Crystal record: MnZnMo2O8 (P-1)

MnZnMo2O8 was modelled from ZnMoO4 (P2/c) by making a 2 + 2 superlattice of Zn and Mn (001) planes.

The geometry is from r2SCAN (VASP, 520 eV cutoff) under symmetry constraints. Single-point runs followed with the hybrid HSE06 (VASP). Values from PBEsol (Quantum ESPRESSO) follow a separate relaxation.

Computing times, on virtual CPUs of a shared Intel Xeon server
Method | k-points | One run
r2SCAN (VASP) | 5×4×2 | not given
r2SCAN (GPAW) | 5×4×2 | 25 min on 8 CPUs
PBEsol (Quantum ESPRESSO) | 5×4×2 | not given
HSE06 (VASP) | 3×2×1 | not given
PBEsol+DMFT (w2dynamics) | 8×6×4 | not given
One run is the wall time to compute the 24-atom cell from scratch, at fixed geometry with those k-points, plus any analysis of its bands, orbitals and charges, which differs between methods. DMFT's k-points and times are for primitive cells, which can have fewer atoms, and one run covers its bands and all the iterations of its loop.

The formation energy's elemental references include antiferromagnetic fcc Mn. The spins were started parallel, and another order may lie lower.

Property | r2SCAN | HSE06 | PBEsol
Band gap (eV) | 0.88 | 1.95 | 0.33
Formation energy (eV/atom) | −2.117 | n/a | −1.884
Spin moment per atom (μB) | 0.42 | 0.42 | 0.42
Volume per atom (Å³) | 11.09 | n/a | 10.82

In r2SCAN the valence edge is mainly Mn d and O p; the conduction edge is mainly Mo d. In GPAW, r2SCAN gives a band gap of 0.76 eV. Dynamical mean-field theory (PBEsol+DMFT in w2dynamics; U = 6.8 eV and J = 0.76 eV on Mn d; U = 3.7 eV and J = 0.53 eV on Mo d; a static U of 8 eV on O p) describes the paramagnet at 600 K. Such results depend on U and J, and a gap is typically 0.6 eV off. The paramagnet is an insulator, whose states are 56% Mn and Mo d just below the gap and 32% just above. It has a gap of about 1.9 eV and unscreened d moments of up to 4.7 μB.

At 0 K, the machine-learned potential SevenNet-0 finds no imaginary vibration in a supercell of 48 atoms.

data_MnZnMo2O8
_symmetry_space_group_name_H-M 'P-1'
_symmetry_Int_Tables_number 2
_cell_length_a 4.716
_cell_length_b 5.738
_cell_length_c 9.832
_cell_angle_alpha 90.08
_cell_angle_beta 90.34
_cell_angle_gamma 90.15
loop_
_atom_site_label
_atom_site_fract_x
_atom_site_fract_y
_atom_site_fract_z
O1 0.2424 0.1242 0.0474
O2 0.2454 0.1224 0.5499
O3 0.7534 0.1204 0.1992
O4 0.2434 0.8753 0.2964
O5 0.2867 0.3927 0.2794
O6 0.2805 0.3959 0.7802
O7 0.2831 0.6062 0.5284
O8 0.2836 0.6055 0.0304
Mn1 0.001 0.8211 0.6269
Zn1 0.0002 0.1895 0.8768
Mo1 0.501 0.3142 0.6265
Mo2 0.5008 0.3113 0.1236